Relaxed structures: Ga4AlAs2Sb3

In Ga4AlAs2Sb3, one Sb atom in 9 (site 3 of 3) was replaced by Si, Se or Sn. All runs used one cell of 30 atoms, in which the atoms and the lattice relaxed.

Ga4AlAs2Sb3 (Cm), relaxed in HSE06:
{"group": "Cm", "cell": {"a": 13.96, "b": 4.214, "c": 10.332, "beta": 119.5}, "sites": [["Al", "2a", 0.1876, 0, 0.7844], ["As", "2a", 0.0981, 0.5, 0.6464], ["As", "2a", 0.3044, 0.5, 0.4543], ["Ga", "2a", 0.1133, 0.5, 0.4159], ["Ga", "2a", 0.3002, 0.5, 0.2126], ["Ga", "2a", 0.4022, 0, 0.5873], ["Ga", "2a", 0.4959, 0.5, 0.9997], ["Sb", "2a", 0.0049, 0, 0.2606], ["Sb", "2a", 0.1993, 0, 0.05], ["Sb", "2a", 0.3942, 0, 0.8388]]}

Si substituting for Sb (site 3 of 3) in Ga4AlAs2Sb3 (Cm), 1 in 9, relaxed in r2SCAN:
30
Lattice="6.9419 6.2527 0.0108 -6.9419 6.2527 -0.0108 -5.0348 0 8.9286" pbc="T T T"
Ga -0.045 4.17 0.007
Ga 6.897 6.252 0.017
Ga 0.171 8.337 0.025
Sb 2.522 4.2 0.469
Sb -4.42 6.221 0.459
Si 2.518 8.337 0.453
Ga -3.892 3.997 1.796
Ga 3.05 6.424 1.807
Ga -3.821 8.337 1.895
Sb -1.29 4.171 2.322
Sb -8.232 6.25 2.312
Sb -1.216 8.337 2.288
Ga -0.507 2.084 3.704
Ga -0.525 6.261 3.735
Ga -0.525 10.412 3.735
As -5.005 4.162 4.013
As 1.937 6.259 4.024
As -4.992 8.337 4.057
Ga -4.344 2.084 5.232
Ga -4.307 6.232 5.235
Ga -4.307 10.442 5.235
As -1.913 2.084 5.758
As -1.897 6.269 5.801
As -1.897 10.404 5.801
Al -1.345 4.16 7.005
Al -8.287 6.261 6.994
Al -1.433 8.337 7.161
Sb -5.731 2.084 7.494
Sb -5.679 6.282 7.502
Sb -5.679 10.392 7.502

Si substituting for Sb (site 3 of 3) in Ga4AlAs2Sb3 (Cm), 1 in 9, relaxed in PBEsol:
30
Lattice="6.9222 6.2345 0.0117 -6.9222 6.2345 -0.0117 -5.0193 0 8.9046" pbc="T T T"
Ga -0.046 4.157 0.007
Ga 6.876 6.234 0.018
Ga 0.172 8.313 0.025
Sb 2.516 4.189 0.472
Sb -4.406 6.202 0.46
Si 2.514 8.313 0.455
Ga -3.882 3.985 1.793
Ga 3.04 6.406 1.805
Ga -3.812 8.313 1.891
Sb -1.29 4.161 2.317
Sb -8.212 6.23 2.305
Sb -1.213 8.313 2.278
Ga -0.502 2.078 3.692
Ga -0.522 6.244 3.725
Ga -0.522 10.381 3.725
As -4.99 4.152 4.002
As 1.932 6.239 4.013
As -4.978 8.313 4.05
Ga -4.331 2.078 5.215
Ga -4.293 6.213 5.221
Ga -4.293 10.412 5.221
As -1.908 2.078 5.738
As -1.89 6.254 5.784
As -1.89 10.372 5.784
Al -1.341 4.148 6.987
Al -8.263 6.243 6.975
Al -1.43 8.313 7.145
Sb -5.713 2.078 7.47
Sb -5.66 6.266 7.481
Sb -5.66 10.36 7.481

Si substituting for Sb (site 3 of 3) in Ga4AlAs2Sb3 (Cm), 1 in 9, relaxed in HSE06:
30
Lattice="6.9476 6.2534 0.0001 -6.9476 6.2534 -0.0001 -5.0527 0 8.9714" pbc="T T T"
Ga -0.051 4.17 0.012
Ga 6.897 6.253 0.012
Ga 0.16 8.338 0.034
Si 2.524 8.338 0.437
Sb 2.526 4.2 0.457
Sb -4.422 6.223 0.457
Ga -3.906 3.999 1.813
Ga 3.042 6.423 1.813
Ga -3.835 8.338 1.909
Sb -1.294 4.173 2.328
Sb -8.242 6.249 2.328
Sb -1.223 8.338 2.296
Ga -0.52 2.084 3.722
Ga -0.538 6.263 3.755
Ga -0.538 10.413 3.755
As -5.014 4.163 4.032
As 1.934 6.259 4.032
As -5.002 8.338 4.075
Ga -4.356 2.084 5.264
Ga -4.318 6.232 5.267
Ga -4.318 10.443 5.267
As -1.915 2.084 5.786
As -1.898 6.27 5.829
As -1.898 10.405 5.829
Al -1.354 4.161 7.041
Al -8.302 6.261 7.041
Al -1.441 8.338 7.197
Sb -5.74 2.084 7.527
Sb -5.69 6.282 7.536
Sb -5.69 10.394 7.536

Se substituting for Sb (site 3 of 3) in Ga4AlAs2Sb3 (Cm), 1 in 9, relaxed in r2SCAN:
30
Lattice="6.9627 6.3098 -0.0023 -6.9627 6.3098 0.0023 -5.0667 0 8.9868" pbc="T T T"
Ga -0.063 4.206 0.008
Ga 6.9 6.31 0.005
Sb 2.521 4.215 0.435
Sb -4.442 6.302 0.437
Se 2.521 8.413 0.418
Ga -3.863 4.194 1.9
Ga 3.099 6.322 1.897
Ga -3.828 8.413 1.907
Sb -1.208 8.413 2.335
Sb -1.258 4.19 2.351
Sb -8.22 6.326 2.353
Ga -0.512 2.103 3.76
Ga -0.552 6.314 3.761
Ga -0.552 10.513 3.761
As -5.043 4.183 4.061
As 1.919 6.334 4.059
As -5.001 8.413 4.074
Ga -4.329 6.298 5.24
Ga -4.329 10.528 5.24
Ga -4.367 2.103 5.285
As -1.922 2.103 5.813
As -1.917 6.313 5.845
As -1.917 10.513 5.845
Al -1.348 4.192 7.048
Al -8.311 6.324 7.05
Al -1.416 8.413 7.114
Sb -5.69 6.3 7.522
Sb -5.69 10.527 7.522
Sb -5.764 2.103 7.567
Ga -5.085 8.413 8.957

Se substituting for Sb (site 3 of 3) in Ga4AlAs2Sb3 (Cm), 1 in 9, relaxed in PBEsol:
30
Lattice="6.9429 6.293 -0.0043 -6.9429 6.293 0.0043 -5.055 0 8.9627" pbc="T T T"
Ga -0.065 4.195 0.01
Ga 6.878 6.293 0.005
Sb 2.514 4.203 0.432
Sb -4.429 6.285 0.437
Se 2.512 8.391 0.427
Ga -3.856 4.178 1.892
Ga 3.087 6.311 1.888
Ga -3.817 8.391 1.903
Sb -1.256 4.179 2.347
Sb -1.206 8.391 2.326
Sb -8.199 6.309 2.351
Ga -0.508 2.098 3.75
Ga -0.554 6.298 3.754
Ga -0.554 10.483 3.754
As 1.909 6.317 4.046
As -5.034 4.171 4.051
As -4.986 8.391 4.067
Ga -4.315 6.278 5.222
Ga -4.315 10.504 5.222
Ga -4.359 2.098 5.269
As -1.922 2.098 5.79
As -1.913 6.296 5.831
As -1.913 10.486 5.831
Al -1.344 4.177 7.028
Al -8.287 6.311 7.032
Al -1.417 8.391 7.101
Sb -5.748 2.098 7.545
Sb -5.67 6.282 7.498
Sb -5.67 10.5 7.498
Ga -5.069 8.391 8.932

Sn substituting for Sb (site 3 of 3) in Ga4AlAs2Sb3 (Cm), 1 in 9, relaxed in r2SCAN (doubtful):
30
Lattice="6.9824 6.2799 0.01 -6.9824 6.2799 -0.01 -5.0652 0 9.0131" pbc="T T T"
Ga -0.006 8.373 0.008
Sn 2.541 8.373 0.428
Sb 2.53 4.203 0.463
Sb -4.453 6.263 0.453
Ga -3.867 4.137 1.929
Ga 3.116 6.329 1.939
Ga -3.869 8.373 1.928
Sb -1.256 4.194 2.346
Sb -8.238 6.272 2.336
Sb -1.259 8.373 2.336
Ga -0.522 2.093 3.747
Ga -0.509 6.285 3.749
Ga -0.509 10.462 3.749
As -5.03 4.19 4.104
As 1.953 6.277 4.114
As -5.041 8.373 4.096
Ga -4.332 2.093 5.295
Ga -4.348 6.283 5.304
Ga -4.348 10.463 5.304
As -1.904 2.093 5.82
As -1.912 6.281 5.802
As -1.912 10.465 5.802
Al -1.365 4.196 7.062
Al -8.347 6.271 7.052
Al -1.363 8.373 7.061
Sb -5.727 2.093 7.551
Sb -5.744 6.29 7.566
Sb -5.744 10.457 7.566
Ga -5.116 4.189 9.011
Ga 1.867 6.277 9.021

Sn substituting for Sb (site 3 of 3) in Ga4AlAs2Sb3 (Cm), 1 in 9, relaxed in PBEsol:
30
Lattice="6.9595 6.2713 0.0104 -6.9595 6.2713 -0.0104 -5.048 0 8.9755" pbc="T T T"
Ga -0.002 8.362 0.008
Sn 2.539 8.362 0.433
Sb 2.524 4.196 0.467
Sb -4.436 6.256 0.457
Ga -3.856 4.134 1.916
Ga 3.103 6.319 1.927
Ga -3.857 8.362 1.918
Sb -1.254 4.19 2.338
Sb -8.213 6.262 2.327
Sb -1.256 8.362 2.327
Ga -0.52 2.09 3.728
Ga -0.503 6.276 3.732
Ga -0.503 10.447 3.732
As -5.012 4.184 4.089
As 1.947 6.268 4.1
As -5.027 8.362 4.082
Ga -4.315 2.09 5.269
Ga -4.335 6.275 5.28
Ga -4.335 10.448 5.28
As -1.897 2.09 5.795
As -1.907 6.274 5.776
As -1.907 10.45 5.776
Al -1.362 4.191 7.034
Al -8.322 6.262 7.024
Al -1.359 8.362 7.031
Sb -5.707 2.09 7.518
Sb -5.724 6.282 7.536
Sb -5.724 10.442 7.536
Ga -5.098 4.183 8.973
Ga 1.861 6.27 8.983

Sn substituting for Sb (site 3 of 3) in Ga4AlAs2Sb3 (Cm), 1 in 9, relaxed in HSE06:
30
Lattice="7.0177 6.2352 0.0002 -7.0177 6.2352 -0.0002 -5.1036 0 9.0814" pbc="T T T"
Ga -0.056 4.162 0.001
Ga 6.962 6.23 0.001
Ga -0.023 8.314 0.027
Sb 2.533 4.189 0.44
Sb -4.484 6.203 0.44
Sn 2.533 8.314 0.381
Ga -3.878 4.098 1.985
Ga 3.14 6.294 1.985
Ga -3.892 8.314 1.966
Sb -1.287 8.314 2.344
Sb -1.266 4.161 2.35
Sb -8.283 6.231 2.35
Ga -0.528 2.078 3.785
Ga -0.525 6.241 3.783
Ga -0.525 10.386 3.783
As -5.07 4.159 4.139
As 1.948 6.232 4.139
As -5.08 8.314 4.127
Ga -4.355 2.078 5.351
Ga -4.37 6.24 5.357
Ga -4.37 10.387 5.357
As -1.923 6.238 5.836
As -1.923 10.39 5.836
As -1.918 2.078 5.857
Al -1.368 4.169 7.113
Al -8.386 6.223 7.113
Al -1.356 8.314 7.115
Sb -5.753 2.078 7.597
Sb -5.784 6.248 7.614
Sb -5.784 10.379 7.614
